Computed properties of Rb2SeBr4 (I4/mmm)

The starting structure is a calculated one from the Alexandria database (agm003445532).

The geometry is from r2SCAN (our DFT code, 500 eV cutoff) under symmetry constraints. Single-point runs followed with G0W0@PBE (ABINIT). Values from PBEsol (our DFT code) follow a separate relaxation.

Computing times, on virtual CPUs of a shared AMD EPYC server
Method | k-points | One run
r2SCAN (our DFT code) | 4×4×4 | 26 s on 1 CPU
PBEsol (our DFT code) | 4×4×4 | 16 s on 1 CPU
rSCAN (VASP) | 4×4×4 | not given
HSE06 (VASP) | 3×3×3 | not given
DD-RSH-CAM (VASP) | 3×3×3 | not given
G0W0@PBE (ABINIT) | 2×2×2 | not given
evGW0@r2SCAN (VASP) | 2×2×2 | not given
One run is the wall time to compute the 7-atom cell from scratch, at fixed geometry with those k-points, plus any analysis of its bands, orbitals and charges, which differs between methods. One run of DD-RSH-CAM (VASP) leaves out the run for its permittivity.

The G0W0@PBE gap is rough, as its k-mesh is coarse. The formation energy's elemental references include the Br2 molecule.

The crystal is tetragonal (I4/mmm). Its primitive cell in extended XYZ format, in Å:
7
Lattice="-7.0923 0.0351 0 1.2129 -6.9879 0 2.9397 3.4764 5.4382" pbc="T T T"
Se 0 0 0
Br 0 0 2.62
Br -2.94 -3.476 2.818
Br -0.788 -5.296 0
Br -5.092 -1.657 0
Rb -3.546 0.018 2.719
Rb 0.606 -3.494 2.719

Property | Method and value
Band gap (eV) | r2SCAN gives 2.08, G0W0@PBE gives 3.82, PBEsol gives 1.77
Formation energy (eV/atom) | r2SCAN gives −1.324, PBEsol gives −1.212
Volume per atom (Å³) | r2SCAN gives 38.47, PBEsol gives 37.11
Mean static permittivity | r2SCAN gives 6.6, PBEsol gives 7.0
Bulk modulus (GPa) | PBEsol gives 10

In r2SCAN the gap is indirect; the valence edge is mainly Se p and Br p; the conduction edge is mainly Se p and Br p. The self-consistent evGW0@r2SCAN in the program VASP gives a band gap of 4.46 eV. BLYP in the program VASP disagrees on the volume per atom, giving 44.27 Å³. The machine-learned potential SevenNet-l3i5 disagrees on the volume per atom, giving 41.51 Å³.

At 0 K, r2SCAN finds no imaginary vibration at the zone centre.